Computed properties of Ge2H8NO2P (P21/c)

Ge2H8NO2P was built from C2H8NO2P (P21/c) by replacing C by Ge.

HSE06+D3: hybrid DFT (VASP), gave the structure
r2SCAN+D3(BJ): meta-GGA DFT (our DFT code), relaxed for itself
mBEEF: meta-GGA DFT (VASP), at the HSE06+D3 geometry

Computing times, on virtual CPUs of a shared AMD EPYC server
Method | k-points | One run
HSE06+D3 (VASP) | 3×3×2 | not given
r2SCAN+D3(BJ) (our DFT code) | 3×3×2 | 70 s on 2 CPUs
mBEEF (VASP) | 3×3×2 | not given
r2SCAN+D3(BJ)-ATM (our DFT code) | 3×3×2 | 39 s on 2 CPUs
HISS (our DFT code) | 3×3×2 | 58 s on 6 CPUs
One run is the wall time to compute the 56-atom cell from scratch, at fixed geometry with those k-points, plus any analysis of its bands, orbitals and charges, which differs between methods. Semilocal runs correct the energies, forces and stresses of HSE06+D3 (VASP) and HISS (our DFT code) for a coarse k-mesh, and a single run's time leaves them out.

An atom moved by 0.9 Å as the cell relaxed, so its bonds may not be those that it was built with. The formation energy's elemental references include orthorhombic P. HSE06+D3 (VASP): In tests on layered crystals, this functional mostly had a layer's own lattice within 1%, but put the layers 2 to 3% too far apart. mBEEF is a meta-GGA that was fitted to molecules, solids and adsorption together. mBEEF typically makes a semiconductor's gap 0.5 eV too narrow. The HSE06+D3 k-mesh is coarse, which can put its gap about 0.05 eV off.

Monoclinic, P21/c (No. 14), with a = 6.421 Å, b = 6.836 Å, c = 15.807 Å, β = 94.5°
H 4e (0.233, 0.489, 0.0266), 4e (0.014, 0.335, 0.2456), 4e (0.197, 0.502, 0.2226), 4e (0.578, 0.251, 0.0467), 4e (0.276, 0.063, 0.3473), 4e (0.218, 0.261, 0.1916), 4e (0.961, 0.216, 0.0312), 4e (0.191, 0.388, 0.4098)
Ge 4e (0.246, 0.708, 0.0099), 4e (0.314, 0.284, 0.3448)
N 4e (0.171, 0.356, 0.2380)
O 4e (0.300, 0.076, 0.1332), 4e (0.222, 0.753, 0.2095)
P 4e (0.329, 0.859, 0.1407)

Property | Method and value
Band gap (eV) | HSE06+D3 gives 4.45, r2SCAN+D3(BJ) gives 3.67, mBEEF gives 3.80
Formation energy (eV/atom) | r2SCAN+D3(BJ) gives −0.450
Volume per atom (Å³) | HSE06+D3 gives 12.35, r2SCAN+D3(BJ) gives 11.77
Harmonic-mean electron mass (m_e) | r2SCAN+D3(BJ) gives 1.189

The machine-learned potential MACE-MPA-0+D3(BJ) has no result, as it relaxes the crystal to another structure.

At 0 K, rVV10 in our DFT code finds no imaginary vibration at the zone centre.